Relaxed structures from a DFT study of interstitial K in ZrSiO4 (I41/amd)

They can include metastable forms and reference structures, such as a clean host or a free molecule. Learned potentials proposed many of the starting structures, and made any amorphous part.

A periodic cell (KO64Si16Zr16, net moment 1 μB), relaxed in HSE06:
97
Lattice="6.6226 -6.6226 5.988 6.6226 6.6226 5.988 -6.6226 -6.6226 5.988" pbc="T T T"
O 1.196 -1.611 2.611
O -1.241 -1.735 2.691
Si 0.011 -1.644 3.728
Zr 3.34 1.677 3.733
O 3.303 -0.43 4.13
O 3.285 -2.857 4.177
O 0.067 -2.853 4.812
O -0.02 -0.42 4.799
Zr 0.051 -4.953 5.221
Si 3.302 -1.623 5.237
O 4.469 -4.894 5.607
O -1.973 -4.818 5.605
O 2.086 1.647 5.642
O 2.085 -4.972 5.669
O -4.361 -4.634 5.685
O 4.512 1.638 5.67
O 2.093 -1.616 6.323
O 4.523 -1.624 6.309
Si 3.303 -4.953 6.737
Si -3.092 -4.736 6.741
Zr 0.001 -1.64 6.743
Zr 6.63 -1.648 6.735
Si 3.29 1.649 6.742
Zr 6.462 4.819 6.744
K -4.915 -6.548 6.76
O 0.009 -6.16 7.168
O 6.158 -6.128 7.211
O 0.002 -3.721 7.179
O 6.587 -3.725 7.158
O 6.638 0.4 7.157
O 6.583 2.793 7.151
O 3.306 -6.164 7.818
O -2.982 -6.004 7.798
O 3.309 -3.73 7.788
O 3.289 0.445 7.841
O 3.278 2.87 7.814
O -3.18 -3.617 7.878
Zr -3.25 -8.356 8.25
Zr 3.293 -8.266 8.246
Si 0.007 -4.945 8.244
Si 6.489 -4.931 8.246
Zr 3.309 -1.644 8.232
Si 6.613 1.599 8.237
O -1.187 -8.273 8.661
O 1.231 -8.253 8.67
O 1.222 -1.66 8.685
O -1.211 -1.574 8.677
O 5.4 -1.626 8.661
O 7.834 -1.649 8.66
O 7.83 -5.031 9.181
O 1.229 -4.943 9.313
O 5.4 1.617 9.297
O 7.839 1.645 9.299
O -1.179 -4.934 9.358
O 5.378 -4.849 9.404
Si 0.017 -8.249 9.737
Zr 3.297 -4.966 9.739
Si 6.618 -1.648 9.737
Zr 9.928 1.664 9.735
Si 0 -1.628 9.758
Zr 3.32 1.698 9.751
O 3.329 -9.444 10.117
O 3.407 -2.885 10.072
O 3.323 -7.035 10.161
O 9.881 -2.864 10.175
O 9.91 -0.425 10.175
O 3.237 -0.432 10.289
O -0.008 -9.454 10.812
O 0.011 -7.035 10.804
O -0.089 -2.881 10.795
O 6.643 -2.865 10.812
O 6.616 -0.431 10.813
O 0.037 -0.444 10.879
Zr -0.091 -11.516 11.222
Si 3.32 -8.257 11.229
Zr -0.001 -4.971 11.228
Zr 6.619 -4.955 11.243
Si 3.332 -1.77 11.227
Si 9.864 -1.652 11.236
O 2.1 -4.958 11.656
O 4.535 -4.957 11.686
O 2.104 -8.256 12.305
O 4.543 -8.263 12.296
O 2.135 -2.091 12.266
O 4.541 -1.68 12.312
O 11.059 -1.684 12.321
O 8.665 -1.625 12.316
Si 3.311 -4.963 12.737
Zr 6.617 -1.635 12.737
O 6.649 -6.172 13.15
O 6.641 -3.742 13.165
O 3.292 -6.181 13.804
O 3.369 -3.796 13.865
Si 6.641 -4.963 14.236
Zr 3.312 -8.214 14.251
O 5.407 -4.981 15.297
O 7.834 -4.962 15.343

A periodic cell (KO64Si16Zr16, charge -1), relaxed in HSE06:
97
Lattice="6.6226 -6.6226 5.988 6.6226 6.6226 5.988 -6.6226 -6.6226 5.988" pbc="T T T"
O -1.284 -1.62 2.762
O 1.133 -1.751 2.889
Zr 3.324 1.676 3.751
Si -0.099 -1.661 3.88
O 3.281 -2.877 4.145
O 3.235 -0.415 4.169
O -0.148 -2.877 4.932
O -0.065 -0.421 4.91
Si 3.243 -1.659 5.204
Zr 0.033 -4.974 5.276
O 4.527 -4.959 5.642
O -4.521 -4.988 5.698
O -2.086 -5.03 5.658
O 2.104 -4.923 5.664
O 4.517 1.638 5.688
O 2.099 1.664 5.672
O 4.476 -1.649 6.248
O 2.041 -1.681 6.31
Si 3.321 -4.981 6.717
Zr 6.618 -1.621 6.733
Si -3.288 -4.962 6.754
Zr -0.06 -1.642 6.798
Si 3.296 1.653 6.753
Zr 6.57 5.087 6.942
O 6.655 0.5 7.138
O 0.04 -6.171 7.225
O 6.466 -6.099 7.191
O -0.022 -3.74 7.207
O 6.657 -3.709 7.168
O 6.657 2.915 7.154
O 3.316 -6.186 7.817
O 3.306 -3.776 7.778
O -3.309 -3.712 7.802
O 3.264 0.432 7.806
O 3.319 2.853 7.844
O -3.166 -6.101 7.894
Zr 3.322 -1.671 8.134
Zr -3.441 -8.198 8.201
Si 6.642 1.7 8.236
Zr 3.276 -8.31 8.255
Si 0.024 -4.941 8.283
Si 6.644 -4.905 8.254
O 5.458 -1.536 8.428
O -1.237 -8.261 8.647
O -1.283 -1.581 8.646
O 1.196 -8.277 8.69
O 7.786 -1.612 8.692
O 1.179 -1.71 8.75
O 5.458 -4.966 9.349
O 7.88 -4.995 9.288
O 5.416 1.637 9.303
O 7.845 1.735 9.318
O -1.194 -4.971 9.356
O 1.248 -4.878 9.355
Si -0.053 -8.278 9.736
Zr 3.401 -5.026 9.682
Zr 9.922 1.687 9.728
Si -0.117 -1.621 9.759
Si 6.501 -1.565 9.816
Zr 3.316 1.609 9.75
O 3.825 -2.89 9.913
O 3.306 -7.086 10.146
O 3.381 -0.493 10.085
O 3.29 -9.522 10.19
O 9.921 -2.855 10.181
O 9.907 -0.419 10.2
Si 4.468 -1.558 10.734
O -0.024 -9.493 10.808
O -0.032 -7.047 10.798
O -0.244 -2.863 10.8
O 6.829 -2.905 10.811
O -0.045 -0.405 10.826
O 6.984 -0.335 10.863
Zr -0.002 -11.579 11.249
Si 3.293 -8.289 11.246
Zr -0.058 -4.989 11.249
K 2.052 -2.724 11.238
Zr 6.656 -4.919 11.26
Si 9.908 -1.641 11.265
O 2.127 -5.093 11.63
O 4.548 -4.967 11.667
O 2.074 -8.252 12.314
O 4.49 -8.249 12.329
O 4.478 -1.694 12.356
O 8.72 -1.692 12.379
O 11.1 -1.621 12.366
Si 3.326 -5.008 12.733
Zr 6.646 -1.638 12.775
O 1.87 -1.147 12.751
O 6.654 -6.169 13.196
O 6.644 -3.733 13.179
O 3.225 -3.731 13.726
O 3.322 -6.177 13.846
Zr 3.208 -8.264 14.261
Si 6.631 -4.949 14.254
O 7.843 -4.956 15.336
O 5.397 -4.929 15.299

A periodic cell (KO64Si16Zr16, charge +1), relaxed in DD-RSH-CAM:
97
Lattice="6.6226 -6.6226 5.988 6.6226 6.6226 5.988 -6.6226 -6.6226 5.988" pbc="T T T"
K 1.613 0.042 2.233
O -1.236 -1.704 2.642
O 1.145 -2.079 2.699
Si -0.047 -1.783 3.744
Zr 3.449 1.741 3.776
O 3.281 -0.46 4.098
O 3.393 -2.876 4.162
O 0.053 -0.458 4.683
O -0.102 -2.894 4.895
Zr 0.008 -4.977 5.236
Si 3.305 -1.641 5.22
O 4.483 -4.953 5.623
O -2.073 -4.865 5.58
O 2.126 1.658 5.606
O 2.089 -4.96 5.657
O 4.526 1.654 5.659
O -4.51 -5.022 5.795
O 2.09 -1.673 6.287
O 4.51 -1.595 6.295
Si 3.299 -4.959 6.733
Si -3.183 -4.92 6.731
Zr -0.004 -1.66 6.741
Zr 6.614 -1.612 6.716
Si 3.296 1.652 6.73
Zr 6.534 4.825 6.699
O 6.485 -3.633 7.103
O 6.576 2.807 7.098
O 0.002 -6.178 7.163
O 6.34 -6.011 7.175
O 0.003 -3.754 7.187
O 6.64 0.437 7.15
O 3.3 -6.17 7.804
O -2.886 -6.11 7.779
O -3.264 -3.73 7.833
O 3.303 -3.743 7.798
O 3.292 0.448 7.807
O 3.296 2.864 7.798
Zr -3.13 -8.463 8.231
Zr 3.3 -8.27 8.241
Si 0.016 -4.97 8.235
Si 6.404 -4.749 8.232
Zr 3.306 -1.651 8.233
Si 6.625 1.638 8.229
O -1.152 -8.332 8.645
O 1.237 -8.268 8.64
O -1.211 -1.641 8.665
O 1.207 -1.639 8.656
O 5.396 -1.649 8.665
O 7.825 -1.645 8.66
O 1.218 -4.985 9.313
O 7.667 -4.693 9.287
O 5.407 1.651 9.275
O 7.833 1.654 9.301
O -1.153 -4.922 9.367
O 5.289 -4.829 9.362
Si 0.054 -8.297 9.728
Zr 3.268 -4.959 9.75
Si 0.002 -1.642 9.733
Si 6.613 -1.644 9.731
Zr 9.935 1.625 9.75
Zr 3.315 1.656 9.722
O 3.305 -7.069 10.147
O 3.286 -9.487 10.15
O 3.251 -2.856 10.167
O 9.952 -2.853 10.158
O 3.327 -0.436 10.177
O 9.925 -0.443 10.158
O 0.038 -9.498 10.787
O 0.009 -7.074 10.781
O -0.001 -2.872 10.803
O 6.609 -2.83 10.839
O 6.614 -0.434 10.806
O -0.004 -0.472 10.857
Zr -0.026 -11.583 11.241
Si 3.308 -8.276 11.225
Zr 0.03 -4.998 11.226
Zr 6.615 -4.943 11.212
Si 3.296 -1.652 11.244
Si 9.919 -1.643 11.226
O 2.106 -4.977 11.67
O 4.53 -5.007 11.665
O 2.101 -8.273 12.303
O 4.518 -8.254 12.301
O 4.531 -1.738 12.301
O 11.129 -1.677 12.293
O 8.72 -1.648 12.295
O 2.112 -1.631 12.363
Si 3.329 -5.023 12.724
Zr 6.651 -1.658 12.699
O 6.647 -6.184 13.119
O 6.651 -3.772 13.148
O 3.298 -6.205 13.811
O 3.364 -3.816 13.806
Zr 3.301 -8.267 14.211
Si 6.643 -4.989 14.22
O 5.426 -4.996 15.293
O 7.838 -4.991 15.321

A periodic cell (KO64Si16Zr16, net moment 1 μB), relaxed in DD-RSH-CAM:
97
Lattice="6.6226 -6.6226 5.988 6.6226 6.6226 5.988 -6.6226 -6.6226 5.988" pbc="T T T"
O -1.225 -1.707 2.71
O 1.237 -1.613 2.662
Si 0.026 -1.638 3.738
Zr 3.343 1.679 3.737
O 3.319 -0.444 4.128
O 3.31 -2.857 4.173
O 0.06 -2.845 4.818
O -0.006 -0.423 4.811
Zr 0.042 -4.95 5.225
Si 3.309 -1.625 5.237
O 4.451 -4.898 5.602
O -1.98 -4.825 5.618
O 2.094 1.647 5.646
O 2.087 -4.968 5.668
O -4.356 -4.673 5.678
O 4.504 1.637 5.669
O 2.104 -1.622 6.314
O 4.518 -1.627 6.308
Si 3.292 -4.952 6.74
Si -3.102 -4.746 6.742
Zr 0.004 -1.638 6.743
Zr 6.632 -1.641 6.738
Si 3.292 1.65 6.742
Zr 6.431 4.788 6.742
K -4.935 -6.571 6.758
O 6.62 2.735 7.139
O 0.005 -6.151 7.174
O 6.174 -6.045 7.169
O 0.008 -3.726 7.182
O 6.588 -3.695 7.156
O 6.634 0.376 7.174
O 3.292 -6.152 7.819
O -3.023 -5.998 7.807
O 3.311 -3.734 7.784
O 3.289 0.452 7.838
O 3.279 2.863 7.816
O -3.185 -3.623 7.865
Zr 3.3 -8.265 8.238
Si 0.01 -4.941 8.247
Si 6.489 -4.893 8.243
Zr 3.313 -1.644 8.233
Si 6.615 1.579 8.239
Zr -3.252 -8.406 8.265
O -1.199 -8.284 8.672
O 1.216 -8.256 8.671
O -1.202 -1.58 8.669
O 1.22 -1.647 8.674
O 5.406 -1.629 8.667
O 7.832 -1.648 8.665
O 7.814 -5.009 9.186
O 1.222 -4.947 9.317
O 5.41 1.619 9.3
O 7.831 1.631 9.307
O -1.175 -4.934 9.354
O 5.38 -4.854 9.397
Si 0.012 -8.254 9.737
Zr 3.297 -4.967 9.737
Si 0.006 -1.615 9.749
Si 6.62 -1.645 9.736
Zr 9.906 1.641 9.737
Zr 3.321 1.7 9.747
O 3.329 -9.441 10.12
O 3.407 -2.883 10.079
O 3.317 -7.043 10.157
O 9.884 -2.856 10.172
O 9.895 -0.434 10.167
O 3.258 -0.449 10.284
O -0.018 -9.464 10.802
O 0.009 -7.049 10.802
O -0.064 -2.866 10.776
O 6.636 -2.859 10.806
O 0.035 -0.405 10.827
O 6.616 -0.434 10.809
Zr -0.141 -11.518 11.209
Si 3.324 -8.255 11.227
Zr 0 -4.964 11.235
Zr 6.621 -4.952 11.24
Si 3.369 -1.771 11.231
Si 9.844 -1.65 11.234
O 2.112 -4.972 11.655
O 4.53 -4.954 11.689
O 2.114 -8.26 12.3
O 4.539 -8.257 12.292
O 2.215 -2.08 12.305
O 4.568 -1.677 12.317
O 8.64 -1.631 12.299
O 11 -1.645 12.333
Si 3.312 -4.974 12.733
Zr 6.624 -1.632 12.735
O 6.642 -6.161 13.159
O 6.637 -3.747 13.164
O 3.296 -6.178 13.806
O 3.366 -3.813 13.87
Zr 3.315 -8.223 14.249
Si 6.64 -4.956 14.236
O 5.408 -4.957 15.3
O 7.821 -4.945 15.344

A periodic cell (KO64Si16Zr16, charge -1), relaxed in DD-RSH-CAM:
97
Lattice="6.6226 -6.6226 5.988 6.6226 6.6226 5.988 -6.6226 -6.6226 5.988" pbc="T T T"
O -1.281 -1.622 2.771
O 1.124 -1.734 2.901
Zr 3.319 1.678 3.747
Si -0.1 -1.657 3.888
O 3.276 -2.87 4.147
O 3.239 -0.424 4.166
O -0.14 -2.866 4.937
O -0.074 -0.427 4.918
Si 3.241 -1.658 5.203
Zr 0.038 -4.975 5.281
O 4.524 -4.963 5.645
O -4.51 -4.986 5.694
O -2.091 -5.018 5.663
O 2.115 -4.934 5.664
O 4.507 1.643 5.684
O 2.106 1.665 5.675
O 4.468 -1.648 6.244
O 2.049 -1.674 6.308
Si 3.324 -4.982 6.717
Zr 6.622 -1.629 6.735
Si -3.289 -4.957 6.753
Zr -0.061 -1.641 6.803
Si 3.297 1.657 6.753
Zr 6.56 5.084 6.958
O 6.65 0.507 7.136
O 0.04 -6.163 7.224
O 6.489 -6.099 7.199
O -0.016 -3.748 7.213
O 6.66 -3.721 7.164
O 6.648 2.907 7.16
O 3.323 -6.179 7.817
O 3.306 -3.781 7.77
O -3.31 -3.719 7.804
O 3.273 0.443 7.8
O 3.317 2.85 7.843
O -3.191 -6.095 7.888
Zr 3.33 -1.67 8.125
Zr -3.439 -8.197 8.205
Si 6.641 1.697 8.237
Zr 3.274 -8.306 8.257
Si 0.024 -4.945 8.283
Si 6.646 -4.904 8.255
O 5.47 -1.555 8.412
O -1.224 -8.262 8.646
O -1.281 -1.585 8.647
O 1.194 -8.277 8.691
O 1.163 -1.7 8.745
O 7.782 -1.611 8.695
O -1.192 -4.978 9.35
O 5.462 -4.96 9.343
O 7.871 -4.984 9.294
O 5.425 1.642 9.306
O 7.841 1.729 9.313
O 1.239 -4.892 9.354
Si -0.048 -8.278 9.736
Zr 3.403 -5.026 9.672
Zr 3.318 1.612 9.749
Zr 9.923 1.682 9.731
Si -0.121 -1.625 9.758
Si 6.499 -1.571 9.813
O 3.821 -2.883 9.899
O 3.406 -0.49 10.071
O 3.289 -9.509 10.19
O 3.305 -7.09 10.153
O 9.921 -2.849 10.185
O 9.91 -0.428 10.198
Si 4.464 -1.567 10.725
O -0.021 -9.486 10.804
O -0.031 -7.058 10.8
O -0.243 -2.865 10.788
O 6.828 -2.897 10.822
O -0.048 -0.416 10.823
O 6.964 -0.342 10.864
Zr 0.002 -11.586 11.25
Si 3.294 -8.287 11.249
Zr -0.066 -4.99 11.245
K 2.041 -2.721 11.218
Zr 6.656 -4.917 11.262
Si 9.907 -1.641 11.266
O 2.132 -5.077 11.632
O 4.54 -4.965 11.667
O 2.082 -8.252 12.315
O 4.482 -8.252 12.332
O 4.481 -1.681 12.343
O 8.726 -1.683 12.378
O 11.09 -1.625 12.367
Si 3.323 -5.001 12.73
Zr 6.652 -1.637 12.781
O 1.868 -1.182 12.768
O 6.647 -6.158 13.197
O 6.644 -3.741 13.183
O 3.238 -3.738 13.733
O 3.318 -6.168 13.839
Zr 3.207 -8.264 14.266
Si 6.632 -4.95 14.256
O 7.836 -4.959 15.335
O 5.407 -4.932 15.303

A periodic cell (KO64Si16Zr16, net moment 1 μB), relaxed in HSE06:
97
Lattice="6.6226 -6.6226 5.988 6.6226 6.6226 5.988 -6.6226 -6.6226 5.988" pbc="T T T"
O 1.212 -1.651 2.621
O -1.215 -1.67 2.667
Si 0.018 -1.652 3.728
Zr 3.293 1.669 3.73
O 3.289 -2.867 4.136
O 3.278 -0.441 4.161
O 0.027 -2.86 4.814
O 0.018 -0.431 4.799
Zr 0.002 -4.951 5.233
Si 3.29 -1.662 5.234
O 4.436 1.627 5.643
O 2.043 1.686 5.648
O -2.079 -4.952 5.668
O -4.519 -4.945 5.659
O 2.093 -4.927 5.653
O 4.523 -4.936 5.667
O 2.086 -1.664 6.334
O 4.512 -1.673 6.306
Si -3.303 -4.946 6.735
Si 3.302 -4.935 6.739
Zr 6.621 -1.66 6.737
Zr -0.004 -1.644 6.721
Si 3.241 1.659 6.728
Zr 6.531 5.04 6.743
O 6.659 2.867 7.085
O 0.067 -6.165 7.165
O 6.615 -6.143 7.152
O -0.021 -3.731 7.176
O 6.633 -3.724 7.16
O 6.533 0.43 7.17
O 3.286 -6.168 7.8
O -3.293 -6.133 7.848
O -3.3 -3.723 7.803
O 3.303 -3.742 7.845
O 3.258 0.447 7.79
O 3.288 2.886 7.789
Zr 3.306 -8.27 8.229
Zr -3.302 -8.236 8.213
Si 0.012 -4.955 8.248
Si 6.64 -4.937 8.228
Zr 3.341 -1.635 8.243
Si 6.623 1.683 8.206
O 5.443 -1.622 8.607
O -1.244 -1.538 8.56
O -1.222 -8.317 8.667
O 1.217 -8.289 8.666
O 7.852 -1.632 8.651
O 1.207 -1.72 8.783
O -1.241 -5.046 9.285
O 5.435 -4.962 9.303
O 7.853 -4.941 9.295
O 5.412 1.738 9.287
O 7.845 1.652 9.279
O 1.196 -4.923 9.366
Si -0.009 -8.335 9.727
Zr 3.372 -5.044 9.715
Si -0.134 -1.62 9.718
Si 6.63 -1.634 9.72
Zr 3.312 1.72 9.701
Zr 9.932 1.667 9.732
O 3.292 -9.493 10.149
O 3.368 -7.107 10.087
O 9.928 -2.853 10.147
O 3.443 -0.306 10.085
O 3.641 -2.693 10.166
O 9.931 -0.419 10.175
O 0.016 -9.534 10.807
O -0.039 -7.14 10.812
O -0.464 -2.817 10.754
O 6.632 -2.849 10.797
O -0.036 -0.414 10.805
O 6.625 -0.409 10.785
Zr 0.008 -11.581 11.229
Si 3.311 -8.274 11.215
Zr -0.16 -5.115 11.221
Zr 6.617 -4.947 11.215
K 1.707 -3.236 11.205
Si 9.926 -1.642 11.227
Si 3.531 -1.425 11.223
O 4.541 -4.992 11.64
O 2.136 -5.403 11.686
O 2.099 -8.269 12.296
O 4.535 -8.268 12.266
O 8.707 -1.66 12.295
O 2.261 -1.322 12.279
O 11.091 -1.582 12.357
O 4.65 -1.506 12.359
Si 3.333 -5.082 12.725
Zr 6.674 -1.642 12.744
O 6.643 -6.177 13.141
O 6.616 -3.742 13.139
O 3.238 -3.743 13.663
O 3.407 -6.196 13.881
Zr 3.297 -8.278 14.213
Si 6.618 -4.959 14.215
O 7.833 -4.96 15.292
O 5.4 -4.937 15.291

A periodic cell (KO64Si16Zr16, charge +1), relaxed in DD-RSH-CAM:
97
Lattice="6.6226 -6.6226 5.988 6.6226 6.6226 5.988 -6.6226 -6.6226 5.988" pbc="T T T"
O 1.199 -1.63 2.604
O -1.217 -1.734 2.669
Si 0.018 -1.653 3.726
Zr 3.338 1.664 3.73
O 3.31 -0.47 4.111
O 3.31 -2.871 4.166
O 0.062 -2.857 4.803
O -0.01 -0.435 4.79
Zr 0.046 -4.96 5.222
Si 3.309 -1.64 5.235
O 4.464 -4.923 5.605
O -1.975 -4.832 5.61
O 2.095 1.628 5.637
O 2.095 -4.985 5.655
O -4.354 -4.688 5.683
O 4.507 1.625 5.665
O 2.104 -1.637 6.312
O 4.521 -1.638 6.305
K -4.928 -6.583 6.749
Si 3.294 -4.971 6.735
Si -3.091 -4.748 6.738
Zr 0.005 -1.652 6.738
Zr 6.633 -1.646 6.746
Si 3.29 1.633 6.738
Zr 6.439 4.781 6.738
O 6.575 -3.731 7.141
O 6.633 0.418 7.147
O 0.011 -6.17 7.167
O 6.188 -6.107 7.187
O 0.011 -3.742 7.172
O 6.57 2.806 7.153
O 3.308 -6.179 7.806
O -3.025 -6.01 7.795
O 3.308 -3.756 7.783
O 3.285 0.439 7.839
O 3.282 2.85 7.811
O -3.176 -3.631 7.865
Si 0.012 -4.958 8.238
Si 6.49 -4.921 8.24
Zr 3.315 -1.66 8.228
Si 6.605 1.599 8.235
Zr -3.222 -8.421 8.27
Zr 3.285 -8.282 8.257
O -1.194 -8.298 8.665
O 1.214 -8.271 8.663
O 1.222 -1.668 8.686
O 7.833 -1.652 8.655
O -1.199 -1.594 8.675
O 5.415 -1.633 8.657
O 7.819 -5.024 9.176
O 1.221 -4.959 9.314
O -1.172 -4.95 9.348
O 5.405 1.615 9.295
O 7.829 1.646 9.287
O 5.382 -4.868 9.393
Si 0.014 -8.266 9.732
Zr 3.3 -4.979 9.733
Si 6.626 -1.654 9.732
Zr 9.907 1.627 9.732
Zr 3.32 1.68 9.747
Si 0.005 -1.639 9.751
O 3.329 -9.453 10.118
O 3.41 -2.898 10.073
O 3.321 -7.059 10.15
O 9.896 -2.875 10.17
O 9.925 -0.451 10.178
O 3.257 -0.461 10.287
O -0.017 -9.474 10.801
O 0.009 -7.066 10.801
O -0.077 -2.874 10.808
O 6.647 -2.864 10.808
O 6.627 -0.447 10.81
O 0.031 -0.458 10.875
Zr -0.139 -11.502 11.195
Si 3.322 -8.267 11.227
Zr -0.002 -4.995 11.209
Zr 6.619 -4.965 11.237
Si 3.357 -1.788 11.224
Si 9.879 -1.675 11.23
O 2.101 -4.971 11.659
O 4.524 -4.972 11.683
O 2.11 -8.268 12.297
O 4.538 -8.268 12.293
O 2.17 -2.087 12.277
O 4.547 -1.704 12.324
O 11.086 -1.709 12.311
O 8.698 -1.646 12.318
Si 3.309 -4.986 12.73
Zr 6.634 -1.647 12.719
O 6.643 -6.176 13.153
O 6.641 -3.759 13.16
O 3.295 -6.185 13.81
O 3.357 -3.816 13.86
Zr 3.319 -8.233 14.242
Si 6.639 -4.971 14.23
O 5.409 -4.971 15.299
O 7.811 -4.969 15.353

A periodic cell (KO64Si16Zr16, atomic moments summing to 0.8 μB), relaxed in r2SCAN:
97
Lattice="6.6226 -6.6226 5.988 6.6226 6.6226 5.988 -6.6226 -6.6226 5.988" pbc="T T T"
K 1.609 0.069 2.223
O 1.189 -2.102 2.711
O -1.228 -1.682 2.665
Si -0.015 -1.773 3.743
Zr 3.391 1.73 3.746
O 3.27 -0.442 4.094
O 3.404 -2.883 4.178
O 0.084 -0.428 4.673
O -0.097 -2.888 4.896
Zr 0.015 -4.968 5.232
Si 3.312 -1.628 5.212
O 4.495 -4.933 5.617
O -2.064 -4.846 5.567
O 2.094 1.66 5.62
O 2.08 -4.942 5.661
O 4.528 1.641 5.666
O -4.524 -5.042 5.798
O 2.086 -1.661 6.28
O 4.527 -1.571 6.289
Si -3.174 -4.937 6.723
Si 3.305 -4.945 6.727
Zr 0.002 -1.645 6.738
Zr 6.623 -1.59 6.706
Si 3.292 1.661 6.722
Zr 6.56 4.9 6.722
O 6.488 -3.617 7.093
O 6.564 2.834 7.098
O 0.003 -6.168 7.157
O 6.287 -6.015 7.181
O 0.002 -3.727 7.186
O 6.642 0.441 7.159
O 3.304 -6.164 7.799
O -2.837 -6.142 7.751
O -3.273 -3.726 7.804
O 3.311 -3.717 7.788
O 3.283 0.448 7.803
O 3.291 2.885 7.789
Zr -3.153 -8.424 8.227
Zr 3.319 -8.258 8.22
Si 0.005 -4.954 8.234
Si 6.404 -4.738 8.229
Zr 3.31 -1.64 8.227
Si 6.623 1.664 8.221
O -1.132 -8.307 8.644
O 1.27 -8.247 8.646
O -1.216 -1.623 8.666
O 1.222 -1.614 8.652
O 5.388 -1.642 8.665
O 7.834 -1.635 8.656
O 1.227 -4.973 9.296
O 7.683 -4.627 9.277
O 5.396 1.667 9.268
O 7.838 1.667 9.298
O -1.165 -4.892 9.358
O 5.284 -4.815 9.364
Si 0.069 -8.274 9.724
Zr 3.258 -4.953 9.75
Si 0.009 -1.623 9.733
Si 6.614 -1.636 9.728
Zr 3.314 1.668 9.715
Zr 9.935 1.652 9.729
O 9.938 -2.831 10.149
O 3.29 -9.491 10.15
O 3.321 -7.049 10.15
O 3.242 -2.857 10.162
O 3.334 -0.416 10.176
O 9.921 -0.408 10.158
O 0.054 -9.491 10.779
O 0.022 -7.043 10.779
O 0.027 -2.859 10.79
O 6.603 -2.826 10.838
O 0.009 -0.425 10.835
O 6.609 -0.41 10.793
Zr -0.026 -11.569 11.238
Si 3.317 -8.27 11.221
Zr 0.002 -4.955 11.222
Zr 6.615 -4.927 11.206
Si 3.3 -1.644 11.241
Si 9.915 -1.624 11.222
O 2.089 -4.976 11.664
O 4.538 -5.006 11.666
O 2.097 -8.273 12.293
O 4.538 -8.247 12.292
O 4.554 -1.738 12.276
O 8.698 -1.628 12.285
O 11.122 -1.648 12.294
O 2.112 -1.608 12.356
Si 3.32 -5.022 12.72
Zr 6.639 -1.643 12.714
O 6.645 -6.181 13.121
O 6.657 -3.748 13.149
O 3.294 -6.224 13.797
O 3.351 -3.822 13.801
Zr 3.304 -8.272 14.223
Si 6.644 -4.974 14.216
O 5.417 -4.985 15.283
O 7.85 -4.977 15.313

A periodic cell (KO64Si16Zr16, atomic moments summing to 0.8 μB), relaxed in r2SCAN:
97
Lattice="6.6226 -6.6226 5.988 6.6226 6.6226 5.988 -6.6226 -6.6226 5.988" pbc="T T T"
O 1.217 -1.651 2.626
O -1.217 -1.67 2.672
Si 0.019 -1.651 3.728
Zr 3.295 1.668 3.732
O 3.288 -2.87 4.138
O 3.278 -0.437 4.167
O 0.028 -2.864 4.809
O 0.02 -0.426 4.795
Zr 0.001 -4.951 5.233
Si 3.29 -1.663 5.234
O -2.076 -4.953 5.671
O -4.522 -4.946 5.662
O 2.089 -4.925 5.658
O 4.527 -4.934 5.672
O 4.443 1.628 5.65
O 2.041 1.687 5.653
O 2.084 -1.665 6.331
O 4.517 -1.674 6.301
Si -3.303 -4.947 6.734
Si 3.302 -4.934 6.739
Zr 6.622 -1.659 6.735
Zr -0.003 -1.644 6.721
Si 3.242 1.66 6.73
Zr 6.543 5.041 6.74
O 6.664 2.87 7.089
O 0.07 -6.168 7.168
O 6.618 -6.142 7.155
O -0.022 -3.728 7.182
O 6.636 -3.719 7.164
O 6.53 0.428 7.172
O 3.284 -6.17 7.796
O -3.293 -6.138 7.844
O -3.298 -3.722 7.799
O 3.302 -3.736 7.841
O 3.257 0.443 7.785
O 3.289 2.891 7.785
Zr 3.309 -8.267 8.228
Zr -3.304 -8.239 8.212
Si 0.012 -4.956 8.247
Si 6.642 -4.935 8.228
Zr 3.338 -1.635 8.244
Si 6.622 1.683 8.206
O 5.439 -1.622 8.61
O -1.248 -1.535 8.562
O -1.227 -8.318 8.672
O 1.222 -8.287 8.67
O 7.853 -1.63 8.655
O 1.212 -1.73 8.792
O -1.242 -5.049 9.282
O 5.435 -4.96 9.3
O 7.858 -4.939 9.291
O 5.407 1.74 9.283
O 7.848 1.65 9.274
O 1.199 -4.919 9.363
Si -0.009 -8.334 9.726
Zr 3.373 -5.034 9.716
Si -0.137 -1.625 9.717
Si 6.629 -1.634 9.721
Zr 3.312 1.721 9.7
Zr 9.932 1.667 9.732
O 3.371 -7.1 10.093
O 3.446 -0.306 10.087
O 3.292 -9.493 10.153
O 9.931 -2.857 10.151
O 3.647 -2.704 10.175
O 9.933 -0.415 10.18
O -0.475 -2.831 10.745
O 0.017 -9.536 10.803
O -0.04 -7.134 10.806
O 6.63 -2.852 10.793
O -0.038 -0.415 10.798
O 6.623 -0.406 10.782
Zr 0.007 -11.584 11.229
Si 3.311 -8.27 11.215
Zr -0.158 -5.112 11.221
Zr 6.615 -4.946 11.214
K 1.702 -3.242 11.205
Si 9.929 -1.642 11.228
Si 3.53 -1.426 11.223
O 4.54 -4.994 11.647
O 2.122 -5.413 11.693
O 2.096 -8.267 12.291
O 4.539 -8.267 12.262
O 8.707 -1.661 12.29
O 2.251 -1.316 12.271
O 11.099 -1.581 12.352
O 4.649 -1.504 12.358
Si 3.326 -5.084 12.725
Zr 6.676 -1.642 12.744
O 6.644 -6.18 13.144
O 6.614 -3.738 13.144
O 3.228 -3.739 13.655
O 3.408 -6.2 13.878
Zr 3.296 -8.279 14.214
Si 6.617 -4.959 14.215
O 7.837 -4.961 15.288
O 5.396 -4.936 15.286
